Relaxed structures: MgZn2Se2Te

In MgZn2Se2Te, every Zn atom was replaced by Cd or Hg. Each began in the structure of MgZn2Se2Te, and the atoms and the lattice relaxed within its symmetry.

MgZn2Se2Te (Imm2), relaxed in r2SCAN (our DFT code):
{"group": "Imm2", "cell": {"a": 4.163, "b": 12.642, "c": 5.903}, "sites": [["Mg", "2a", 0, 0, 0.0306], ["Se", "4d", 0, 0.1747, 0.2567], ["Te", "2b", 0, 0.5, 0.2277], ["Zn", "4d", 0, 0.3235, 0.9892]]}

MgZn2Se2Te (Imm2), relaxed in PBEsol (our DFT code):
{"group": "Imm2", "cell": {"a": 4.133, "b": 12.59, "c": 5.873}, "sites": [["Mg", "2a", 0, 0, 0.9685], ["Se", "4d", 0, 0.1755, 0.7424], ["Te", "2b", 0, 0.5, 0.7748], ["Zn", "4d", 0, 0.3234, 0.0109]]}

MgZn2Se2Te (Imm2), relaxed in optB88-vdW+U (VASP):
{"group": "Imm2", "cell": {"a": 4.182, "b": 12.681, "c": 5.924}, "sites": [["Mg", "2a", 0, 0, 0.9701], ["Se", "4d", 0, 0.1743, 0.7434], ["Te", "2b", 0, 0.5, 0.7716], ["Zn", "4d", 0, 0.3234, 0.0107]]}

MgZn2Se2Te (Imm2), relaxed in N12 (VASP):
{"group": "Imm2", "cell": {"a": 4.138, "b": 12.574, "c": 5.878}, "sites": [["Mg", "2a", 0, 0, 0.9699], ["Se", "4d", 0, 0.1742, 0.7439], ["Te", "2b", 0, 0.5, 0.7712], ["Zn", "4d", 0, 0.3237, 0.0105]]}

MgCd2Se2Te (Imm2), relaxed in r2SCAN (our DFT code):
{"group": "Imm2", "cell": {"a": 4.413, "b": 13.179, "c": 6.219}, "sites": [["Cd", "4d", 0, 0.3268, 0.9886], ["Mg", "2a", 0, 0, 0.0256], ["Se", "4d", 0, 0.1655, 0.2455], ["Te", "2b", 0, 0.5, 0.2562]]}

MgCd2Se2Te (Imm2), relaxed in N12 (VASP):
{"group": "Imm2", "cell": {"a": 4.385, "b": 13.113, "c": 6.184}, "sites": [["Cd", "4d", 0, 0.3274, 0.0112], ["Mg", "2a", 0, 0, 0.9738], ["Se", "4d", 0, 0.1654, 0.7555], ["Te", "2b", 0, 0.5, 0.7429]]}

MgHg2Se2Te (Imm2), relaxed in optB88-vdW+U (VASP):
{"group": "Imm2", "cell": {"a": 4.487, "b": 13.326, "c": 6.289}, "sites": [["Hg", "4d", 0, 0.3299, 0.0111], ["Mg", "2a", 0, 0, 0.9747], ["Se", "4d", 0, 0.1643, 0.7582], ["Te", "2b", 0, 0.5, 0.7365]]}

MgHg2Se2Te (Imm2), relaxed in N12 (VASP):
{"group": "Imm2", "cell": {"a": 4.433, "b": 13.195, "c": 6.218}, "sites": [["Hg", "4d", 0, 0.3302, 0.0113], ["Mg", "2a", 0, 0, 0.9732], ["Se", "4d", 0, 0.1651, 0.758], ["Te", "2b", 0, 0.5, 0.7382]]}

MgCd2Se2Te (Imm2), held on the lattice of MgZn2Se2Te, relaxed in r2SCAN (our DFT code):
{"group": "Imm2", "cell": {"a": 4.164, "b": 12.642, "c": 5.903}, "sites": [["Cd", "4d", 0, 0.3269, 0.0101], ["Mg", "2a", 0, 0, 0.9717], ["Se", "4d", 0, 0.1648, 0.7574], ["Te", "2b", 0, 0.5, 0.7434]]}

MgCd2Se2Te (Imm2), held on the lattice of MgZn2Se2Te, relaxed in PBEsol (our DFT code):
{"group": "Imm2", "cell": {"a": 4.133, "b": 12.59, "c": 5.873}, "sites": [["Cd", "4d", 0, 0.3271, 0.0102], ["Mg", "2a", 0, 0, 0.9702], ["Se", "4d", 0, 0.1659, 0.757], ["Te", "2b", 0, 0.5, 0.7453]]}

MgCd2Se2Te (Imm2), held on the lattice of MgZn2Se2Te, relaxed in N12 (VASP):
{"group": "Imm2", "cell": {"a": 4.138, "b": 12.574, "c": 5.878}, "sites": [["Cd", "4d", 0, 0.3276, 0.99], ["Mg", "2a", 0, 0, 0.0289], ["Se", "4d", 0, 0.1648, 0.2415], ["Te", "2b", 0, 0.5, 0.2581]]}
